Relaxed structures: GaAl4BAs6

In GaAl4BAs6, every As atom was replaced by P or Sb. Each began in the structure of GaAl4BAs6, and the atoms and the lattice relaxed within its symmetry.

GaAl4BAs6 (P3m1), relaxed in LAK (VASP):
{"group": "P3m1", "cell": {"a": 3.965, "c": 19.477}, "sites": [["Al", "1a", 0, 0, 0.3335], ["Al", "1b", "1/3", "2/3", 0.5051], ["Al", "1b", "1/3", "2/3", 0.9908], ["Al", "1c", "2/3", "1/3", 0.162], ["As", "1a", 0, 0, 0.2065], ["As", "1a", 0, 0, 0.7217], ["As", "1b", "1/3", "2/3", 0.378], ["As", "1b", "1/3", "2/3", 0.8629], ["As", "1c", "2/3", "1/3", 0.035], ["As", "1c", "2/3", "1/3", 0.5491], ["B", "1a", 0, 0, 0.8288], ["Ga", "1c", "2/3", "1/3", 0.6765]]}

GaAl4BAs6 (P3m1), relaxed in HSE06 (VASP):
{"group": "P3m1", "cell": {"a": 3.915, "c": 19.291}, "sites": [["Al", "1a", 0, 0, 0.3335], ["Al", "1b", "1/3", "2/3", 0.5056], ["Al", "1b", "1/3", "2/3", 0.9896], ["Al", "1c", "2/3", "1/3", 0.1615], ["As", "1a", 0, 0, 0.2065], ["As", "1a", 0, 0, 0.7219], ["As", "1b", "1/3", "2/3", 0.3786], ["As", "1b", "1/3", "2/3", 0.8618], ["As", "1c", "2/3", "1/3", 0.0345], ["As", "1c", "2/3", "1/3", 0.5504], ["B", "1a", 0, 0, 0.8288], ["Ga", "1c", "2/3", "1/3", 0.6772]]}

GaAl4BAs6 (P3m1), relaxed in HSEsol (VASP):
{"group": "P3m1", "cell": {"a": 3.89, "c": 19.179}, "sites": [["Al", "1a", 0, 0, 0.3336], ["Al", "1b", "1/3", "2/3", 0.5059], ["Al", "1b", "1/3", "2/3", 0.9892], ["Al", "1c", "2/3", "1/3", 0.1614], ["As", "1a", 0, 0, 0.2066], ["As", "1a", 0, 0, 0.7216], ["As", "1b", "1/3", "2/3", 0.3789], ["As", "1b", "1/3", "2/3", 0.8614], ["As", "1c", "2/3", "1/3", 0.0344], ["As", "1c", "2/3", "1/3", 0.5509], ["B", "1a", 0, 0, 0.8287], ["Ga", "1c", "2/3", "1/3", 0.6773]]}

GaAl4BP6 (P3m1), relaxed in PBEsol (VASP):
{"group": "P3m1", "cell": {"a": 3.759, "c": 18.567}, "sites": [["Al", "1a", 0, 0, 0.3336], ["Al", "1b", "1/3", "2/3", 0.5066], ["Al", "1b", "1/3", "2/3", 0.9878], ["Al", "1c", "2/3", "1/3", 0.1606], ["B", "1a", 0, 0, 0.8282], ["Ga", "1c", "2/3", "1/3", 0.6783], ["P", "1a", 0, 0, 0.2065], ["P", "1a", 0, 0, 0.723], ["P", "1b", "1/3", "2/3", 0.3795], ["P", "1b", "1/3", "2/3", 0.8601], ["P", "1c", "2/3", "1/3", 0.0336], ["P", "1c", "2/3", "1/3", 0.5521]]}

GaAl4BP6 (P3m1), relaxed in LAK (VASP):
{"group": "P3m1", "cell": {"a": 3.794, "c": 18.652}, "sites": [["Al", "1a", 0, 0, 0.3336], ["Al", "1b", "1/3", "2/3", 0.5054], ["Al", "1b", "1/3", "2/3", 0.9898], ["Al", "1c", "2/3", "1/3", 0.1616], ["B", "1a", 0, 0, 0.8283], ["Ga", "1c", "2/3", "1/3", 0.6771], ["P", "1a", 0, 0, 0.2065], ["P", "1a", 0, 0, 0.7229], ["P", "1b", "1/3", "2/3", 0.3784], ["P", "1b", "1/3", "2/3", 0.8621], ["P", "1c", "2/3", "1/3", 0.0344], ["P", "1c", "2/3", "1/3", 0.5498]]}

GaAl4BP6 (P3m1), relaxed in HSE06 (VASP):
{"group": "P3m1", "cell": {"a": 3.763, "c": 18.567}, "sites": [["Al", "1a", 0, 0, 0.3335], ["Al", "1b", "1/3", "2/3", 0.5062], ["Al", "1b", "1/3", "2/3", 0.9884], ["Al", "1c", "2/3", "1/3", 0.1609], ["B", "1a", 0, 0, 0.8284], ["Ga", "1c", "2/3", "1/3", 0.6781], ["P", "1a", 0, 0, 0.2064], ["P", "1a", 0, 0, 0.7231], ["P", "1b", "1/3", "2/3", 0.379], ["P", "1b", "1/3", "2/3", 0.8608], ["P", "1c", "2/3", "1/3", 0.0338], ["P", "1c", "2/3", "1/3", 0.5514]]}

GaAl4BP6 (P3m1), relaxed in HSEsol (VASP):
{"group": "P3m1", "cell": {"a": 3.744, "c": 18.493}, "sites": [["Al", "1a", 0, 0, 0.3336], ["Al", "1b", "1/3", "2/3", 0.5065], ["Al", "1b", "1/3", "2/3", 0.988], ["Al", "1c", "2/3", "1/3", 0.1607], ["B", "1a", 0, 0, 0.8283], ["Ga", "1c", "2/3", "1/3", 0.6782], ["P", "1a", 0, 0, 0.2065], ["P", "1a", 0, 0, 0.7229], ["P", "1b", "1/3", "2/3", 0.3794], ["P", "1b", "1/3", "2/3", 0.8604], ["P", "1c", "2/3", "1/3", 0.0337], ["P", "1c", "2/3", "1/3", 0.5519]]}

GaAl4BSb6 (P3m1), relaxed in PBEsol (VASP):
{"group": "P3m1", "cell": {"a": 4.252, "c": 20.946}, "sites": [["Al", "1a", 0, 0, 0.3336], ["Al", "1b", "1/3", "2/3", 0.5063], ["Al", "1b", "1/3", "2/3", 0.9886], ["Al", "1c", "2/3", "1/3", 0.1611], ["B", "1a", 0, 0, 0.8298], ["Ga", "1c", "2/3", "1/3", 0.6774], ["Sb", "1a", 0, 0, 0.2065], ["Sb", "1a", 0, 0, 0.7212], ["Sb", "1b", "1/3", "2/3", 0.3791], ["Sb", "1b", "1/3", "2/3", 0.861], ["Sb", "1c", "2/3", "1/3", 0.034], ["Sb", "1c", "2/3", "1/3", 0.5516]]}

GaAl4BSb6 (P3m1), relaxed in LAK (VASP):
{"group": "P3m1", "cell": {"a": 4.335, "c": 21.283}, "sites": [["Al", "1a", 0, 0, 0.3334], ["Al", "1b", "1/3", "2/3", 0.5054], ["Al", "1b", "1/3", "2/3", 0.9902], ["Al", "1c", "2/3", "1/3", 0.1617], ["B", "1a", 0, 0, 0.8298], ["Ga", "1c", "2/3", "1/3", 0.6768], ["Sb", "1a", 0, 0, 0.2062], ["Sb", "1a", 0, 0, 0.7213], ["Sb", "1b", "1/3", "2/3", 0.3781], ["Sb", "1b", "1/3", "2/3", 0.8627], ["Sb", "1c", "2/3", "1/3", 0.0346], ["Sb", "1c", "2/3", "1/3", 0.5499]]}

GaAl4BSb6 (P3m1), relaxed in HSEsol (VASP):
{"group": "P3m1", "cell": {"a": 4.221, "c": 20.845}, "sites": [["Al", "1a", 0, 0, 0.3339], ["Al", "1b", "1/3", "2/3", 0.5063], ["Al", "1b", "1/3", "2/3", 0.9893], ["Al", "1c", "2/3", "1/3", 0.1616], ["B", "1a", 0, 0, 0.8285], ["Ga", "1c", "2/3", "1/3", 0.6769], ["Sb", "1a", 0, 0, 0.2069], ["Sb", "1a", 0, 0, 0.72], ["Sb", "1b", "1/3", "2/3", 0.3792], ["Sb", "1b", "1/3", "2/3", 0.8617], ["Sb", "1c", "2/3", "1/3", 0.0345], ["Sb", "1c", "2/3", "1/3", 0.5512]]}

GaAl4BP6 (P3m1), held on the lattice of GaAl4BAs6, relaxed in r2SCAN (VASP):
{"group": "P3m1", "cell": {"a": 3.921, "c": 19.276}, "sites": [["Al", "1a", 0, 0, 0.334], ["Al", "1b", "1/3", "2/3", 0.5066], ["Al", "1b", "1/3", "2/3", 0.9895], ["Al", "1c", "2/3", "1/3", 0.1616], ["B", "1a", 0, 0, 0.8262], ["Ga", "1c", "2/3", "1/3", 0.6784], ["P", "1a", 0, 0, 0.2063], ["P", "1a", 0, 0, 0.7226], ["P", "1b", "1/3", "2/3", 0.3787], ["P", "1b", "1/3", "2/3", 0.8614], ["P", "1c", "2/3", "1/3", 0.0339], ["P", "1c", "2/3", "1/3", 0.5508]]}

GaAl4BP6 (P3m1), held on the lattice of GaAl4BAs6, relaxed in PBEsol (VASP):
{"group": "P3m1", "cell": {"a": 3.916, "c": 19.302}, "sites": [["Al", "1a", 0, 0, 0.3341], ["Al", "1b", "1/3", "2/3", 0.5069], ["Al", "1b", "1/3", "2/3", 0.9887], ["Al", "1c", "2/3", "1/3", 0.1613], ["B", "1a", 0, 0, 0.8262], ["Ga", "1c", "2/3", "1/3", 0.6787], ["P", "1a", 0, 0, 0.2063], ["P", "1a", 0, 0, 0.723], ["P", "1b", "1/3", "2/3", 0.3791], ["P", "1b", "1/3", "2/3", 0.8604], ["P", "1c", "2/3", "1/3", 0.0336], ["P", "1c", "2/3", "1/3", 0.5516]]}

GaAl4BP6 (P3m1), held on the lattice of GaAl4BAs6, relaxed in LAK (VASP):
{"group": "P3m1", "cell": {"a": 3.965, "c": 19.477}, "sites": [["Al", "1a", 0, 0, 0.3338], ["Al", "1b", "1/3", "2/3", 0.5058], ["Al", "1b", "1/3", "2/3", 0.9903], ["Al", "1c", "2/3", "1/3", 0.1619], ["B", "1a", 0, 0, 0.8264], ["Ga", "1c", "2/3", "1/3", 0.6785], ["P", "1a", 0, 0, 0.206], ["P", "1a", 0, 0, 0.7232], ["P", "1b", "1/3", "2/3", 0.378], ["P", "1b", "1/3", "2/3", 0.8624], ["P", "1c", "2/3", "1/3", 0.0342], ["P", "1c", "2/3", "1/3", 0.5497]]}

GaAl4BP6 (P3m1), held on the lattice of GaAl4BAs6, relaxed in HSE06 (VASP):
{"group": "P3m1", "cell": {"a": 3.916, "c": 19.292}, "sites": [["Al", "1a", 0, 0, 0.3339], ["Al", "1b", "1/3", "2/3", 0.5065], ["Al", "1b", "1/3", "2/3", 0.9892], ["Al", "1c", "2/3", "1/3", 0.1615], ["B", "1a", 0, 0, 0.8265], ["Ga", "1c", "2/3", "1/3", 0.6786], ["P", "1a", 0, 0, 0.2063], ["P", "1a", 0, 0, 0.723], ["P", "1b", "1/3", "2/3", 0.3787], ["P", "1b", "1/3", "2/3", 0.8611], ["P", "1c", "2/3", "1/3", 0.0338], ["P", "1c", "2/3", "1/3", 0.5509]]}

GaAl4BP6 (P3m1), held on the lattice of GaAl4BAs6, relaxed in HSEsol (VASP):
{"group": "P3m1", "cell": {"a": 3.89, "c": 19.18}, "sites": [["Al", "1a", 0, 0, 0.3341], ["Al", "1b", "1/3", "2/3", 0.5069], ["Al", "1b", "1/3", "2/3", 0.9888], ["Al", "1c", "2/3", "1/3", 0.1614], ["B", "1a", 0, 0, 0.8264], ["Ga", "1c", "2/3", "1/3", 0.6786], ["P", "1a", 0, 0, 0.2064], ["P", "1a", 0, 0, 0.7227], ["P", "1b", "1/3", "2/3", 0.3791], ["P", "1b", "1/3", "2/3", 0.8606], ["P", "1c", "2/3", "1/3", 0.0336], ["P", "1c", "2/3", "1/3", 0.5515]]}
